Relaxed structures: Y3Ni2MnAl3

Biaxial strain was applied to Y3Ni2MnAl3 in the (0001) plane. Positive strain is tensile. Indices refer to the conventional cell of the ordered crystal (P-62m). The atoms and the rest of the lattice relaxed, so that the only stress is the imposed one.

Y3Ni2MnAl3 (P-62m), spin-polarized, relaxed in PBEsol (VASP):
{"group": "P-62m", "cell": {"a": 6.917, "c": 3.916}, "sites": [["Al", "3g", 0, 0.2432, 0.5], ["Mn", "1a", 0, 0, 0], ["Ni", "2d", "1/3", "2/3", 0.5], ["Y", "3f", 0, 0.5813, 0]]}

Y3Ni2MnAl3 (P-62m), -0.75% biaxial strain in the (0001) plane, spin-polarized, relaxed in PBEsol (VASP):
{"group": "P-62m", "cell": {"a": 6.866, "c": 3.951}, "sites": [["Al", "3g", 0, 0.243, 0.5], ["Mn", "1a", 0, 0, 0], ["Ni", "2d", "1/3", "2/3", 0.5], ["Y", "3f", 0, 0.5809, 0]]}

Y3Ni2MnAl3 (P-62m), -1.5% biaxial strain in the (0001) plane, spin-polarized, relaxed in PBEsol (VASP):
{"group": "P-62m", "cell": {"a": 6.814, "c": 3.996}, "sites": [["Al", "3g", 0, 0.2424, 0.5], ["Mn", "1a", 0, 0, 0], ["Ni", "2d", "1/3", "2/3", 0.5], ["Y", "3f", 0, 0.5805, 0]]}

Y3Ni2MnAl3 (P-62m), -2.25% biaxial strain in the (0001) plane, spin-polarized, relaxed in PBEsol (VASP):
{"group": "P-62m", "cell": {"a": 6.762, "c": 4.041}, "sites": [["Al", "3g", 0, 0.2419, 0.5], ["Mn", "1a", 0, 0, 0], ["Ni", "2d", "1/3", "2/3", 0.5], ["Y", "3f", 0, 0.58, 0]]}

Y3Ni2MnAl3 (P-62m), -2.25% biaxial strain in the (0001) plane, other dimensions held, spin-polarized, relaxed in PBEsol (VASP):
{"group": "P-62m", "cell": {"a": 6.762, "c": 3.916}, "sites": [["Al", "3g", 0, 0.2429, 0.5], ["Mn", "1a", 0, 0, 0], ["Ni", "2d", "1/3", "2/3", 0.5], ["Y", "3f", 0, 0.581, 0]]}
